Relaxed structures: Fe3Ni

Films of Fe3Ni with (111) faces were cut to different thicknesses. Each has the bulk's composition, and bare surfaces. The in-plane lattice was held at the bulk's, and all atoms relaxed.

The (111) surface of Fe3Ni (Pm-3m), 8.0 Å film, spin-polarized, relaxed in PBEsol (GPAW):
16
Lattice="4.9515 0 0 -2.4758 4.2882 0 0 0 19.036" pbc="T T F"
Fe 0 1.434 6.429
Fe -1.234 3.571 6.429
Fe 1.234 3.571 6.429
Ni 2.476 1.429 6.481
Fe 1.23 0.71 8.515
Fe 3.722 0.71 8.515
Ni 0 2.859 8.455
Fe 2.476 2.868 8.515
Fe -1.23 2.149 10.521
Fe 1.23 2.149 10.521
Fe 0 4.279 10.521
Ni 0 0 10.581
Fe 0 1.425 12.607
Ni 2.476 1.429 12.555
Fe -1.242 3.576 12.607
Fe 1.242 3.576 12.607
